Relaxed structures: KBiF6

In KBiF6, one Bi atom in 4 was replaced by Si, Sn or Sb. All runs used one cell of 32 atoms, in which the atoms and the lattice relaxed.

KBiF6 (P42/mcm), relaxed in LDA (SIESTA) (doubtful: it relaxed to a cell whose proportions differ from the given one's by over 8%):
{"group": "P4_2/mcm", "cell": {"a": 5.351, "c": 8.877}, "sites": [["Bi", "2a", 0, 0, 0], ["F", "4j", 0.2712, 0.2712, 0.5], ["F", "8o", 0.1948, 0.1948, 0.1567], ["K", "2d", 0.5, 0.5, 0.25]]}

Si substituting for Bi in KBiF6 (P42/mcm), 1 in 4, spin-polarized, relaxed in PBEsol (VASP):
{"group": "Immm", "cell": {"a": 7.395, "b": 7.578, "c": 19.755}, "sites": [["Bi", "2c", 0, 0, 0.5], ["Bi", "4i", 0, 0, 0.2532], ["F", "4g", 0, 0.2242, 0], ["F", "4h", 0, 0.2676, 0.5], ["F", "8l", 0, 0.1866, 0.1808], ["F", "8l", 0, 0.1916, 0.3242], ["F", "8m", 0.1633, 0, 0.0604], ["F", "8m", 0.1944, 0, 0.4289], ["F", "8m", 0.2264, 0.5, 0.2468], ["K", "4j", 0, 0.5, 0.1313], ["K", "4j", 0, 0.5, 0.3856], ["Si", "2a", 0, 0, 0]]}

Si substituting for Bi in KBiF6 (P42/mcm), 1 in 4, spin-polarized, relaxed in LDA (SIESTA):
{"group": "Immm", "cell": {"a": 7.247, "b": 7.486, "c": 18.206}, "sites": [["Bi", "2c", 0, 0, 0.5], ["Bi", "4i", 0, 0, 0.2508], ["F", "4g", 0, 0.2273, 0], ["F", "4h", 0, 0.2738, 0.5], ["F", "8l", 0, 0.1907, 0.1722], ["F", "8l", 0, 0.1976, 0.3271], ["F", "8m", 0.1669, 0, 0.065], ["F", "8m", 0.1987, 0, 0.4224], ["F", "8m", 0.2171, 0.5, 0.2508], ["K", "4j", 0, 0.5, 0.1318], ["K", "4j", 0, 0.5, 0.3849], ["Si", "2a", 0, 0, 0]]}

Sn substituting for Bi in KBiF6 (P42/mcm), 1 in 4, spin-polarized, relaxed in PBEsol (VASP):
{"group": "Immm", "cell": {"a": 7.581, "b": 7.73, "c": 19.358}, "sites": [["Bi", "2c", 0, 0, 0.5], ["Bi", "4i", 0, 0, 0.2481], ["F", "4e", 0.2372, 0.5, 0.5], ["F", "4f", 0.2326, 0.5, 0], ["F", "8l", 0, 0.1866, 0.4274], ["F", "8l", 0, 0.1874, 0.0701], ["F", "8l", 0, 0.2617, 0.248], ["F", "8m", 0.1897, 0, 0.1749], ["F", "8m", 0.191, 0, 0.3205], ["K", "4j", 0, 0.5, 0.1226], ["K", "4j", 0, 0.5, 0.3815], ["Sn", "2a", 0, 0, 0]]}

Sn substituting for Bi in KBiF6 (P42/mcm), 1 in 4, spin-polarized, relaxed in LDA (SIESTA) (doubtful: it relaxed to a cell whose proportions differ from the given one's by over 8%):
{"group": "Immm", "cell": {"a": 7.56, "b": 7.613, "c": 17.496}, "sites": [["Bi", "2c", 0, 0, 0.5], ["Bi", "4i", 0, 0, 0.2485], ["F", "4e", 0.2356, 0.5, 0.5], ["F", "4f", 0.2288, 0.5, 0], ["F", "8l", 0, 0.1919, 0.4198], ["F", "8l", 0, 0.1934, 0.0759], ["F", "8l", 0, 0.2692, 0.2494], ["F", "8m", 0.1925, 0, 0.1673], ["F", "8m", 0.1986, 0, 0.3262], ["K", "4j", 0, 0.5, 0.1224], ["K", "4j", 0, 0.5, 0.3795], ["Sn", "2a", 0, 0, 0]]}

Sb substituting for Bi in KBiF6 (P42/mcm), 1 in 4, relaxed in PBEsol (VASP):
{"group": "Immm", "cell": {"a": 7.552, "b": 7.621, "c": 19.606}, "sites": [["Bi", "2c", 0, 0, 0.5], ["Bi", "4i", 0, 0, 0.2514], ["F", "4g", 0, 0.2509, 0], ["F", "4h", 0, 0.266, 0.5], ["F", "8l", 0, 0.1881, 0.1793], ["F", "8l", 0, 0.1901, 0.3229], ["F", "8m", 0.1803, 0, 0.0682], ["F", "8m", 0.1909, 0, 0.4283], ["F", "8m", 0.2318, 0.5, 0.2486], ["K", "4j", 0, 0.5, 0.1276], ["K", "4j", 0, 0.5, 0.379], ["Sb", "2a", 0, 0, 0]]}

Sb substituting for Bi in KBiF6 (P42/mcm), 1 in 4, relaxed in LDA (SIESTA) (doubtful: it relaxed to a cell whose proportions differ from the given one's by over 8%):
{"group": "Immm", "cell": {"a": 7.46, "b": 7.537, "c": 17.915}, "sites": [["Bi", "2c", 0, 0, 0.5], ["Bi", "4i", 0, 0, 0.2508], ["F", "4g", 0, 0.2568, 0], ["F", "4h", 0, 0.2723, 0.5], ["F", "8l", 0, 0.1946, 0.173], ["F", "8l", 0, 0.1953, 0.3287], ["F", "8m", 0.1853, 0, 0.0742], ["F", "8m", 0.1965, 0, 0.4222], ["F", "8m", 0.2249, 0.5, 0.2499], ["K", "4j", 0, 0.5, 0.1271], ["K", "4j", 0, 0.5, 0.3783], ["Sb", "2a", 0, 0, 0]]}
